Relaxed structures: CsCdClI2

Biaxial strain was applied to CsCdClI2 in the (010) plane. Positive strain is tensile. Indices refer to the conventional cell of the ordered crystal (Pmmm). The atoms and the rest of the lattice relaxed, so that the only stress is the imposed one.

CsCdClI2 (Pmmm), -1% biaxial strain in the (010) plane, relaxed in PBE (GPAW):
{"group": "Pmmm", "cell": {"a": 4.442, "b": 5.304, "c": 8.176}, "sites": [["Cd", "1b", 0.5, 0, 0], ["Cl", "1f", 0.5, 0.5, 0], ["Cs", "1h", 0.5, 0.5, 0.5], ["I", "2q", 0, 0, 0.2537]]}

CsCdClI2 (Pmmm), -0.5% biaxial strain in the (010) plane, relaxed in PBE (GPAW):
{"group": "Pmmm", "cell": {"a": 4.464, "b": 5.288, "c": 8.217}, "sites": [["Cd", "1b", 0.5, 0, 0], ["Cl", "1f", 0.5, 0.5, 0], ["Cs", "1h", 0.5, 0.5, 0.5], ["I", "2q", 0, 0, 0.2528]]}

CsCdClI2 (Pmmm), +0.5% biaxial strain in the (010) plane, relaxed in PBE (GPAW):
{"group": "Pmmm", "cell": {"a": 4.509, "b": 5.258, "c": 8.3}, "sites": [["Cd", "1b", 0.5, 0, 0], ["Cl", "1f", 0.5, 0.5, 0], ["Cs", "1h", 0.5, 0.5, 0.5], ["I", "2q", 0, 0, 0.251]]}

CsCdClI2 (Pmmm), +1% biaxial strain in the (010) plane, relaxed in PBE (GPAW):
{"group": "Pmmm", "cell": {"a": 4.532, "b": 5.244, "c": 8.341}, "sites": [["Cd", "1b", 0.5, 0, 0], ["Cl", "1f", 0.5, 0.5, 0], ["Cs", "1h", 0.5, 0.5, 0.5], ["I", "2q", 0, 0, 0.2501]]}

CsCdClI2 (Pmmm), +1% biaxial strain in the (010) plane, other dimensions held, relaxed in PBE (GPAW):
{"group": "Pmmm", "cell": {"a": 4.532, "b": 5.273, "c": 8.341}, "sites": [["Cd", "1b", 0.5, 0, 0], ["Cl", "1f", 0.5, 0.5, 0], ["Cs", "1h", 0.5, 0.5, 0.5], ["I", "2q", 0, 0, 0.2499]]}
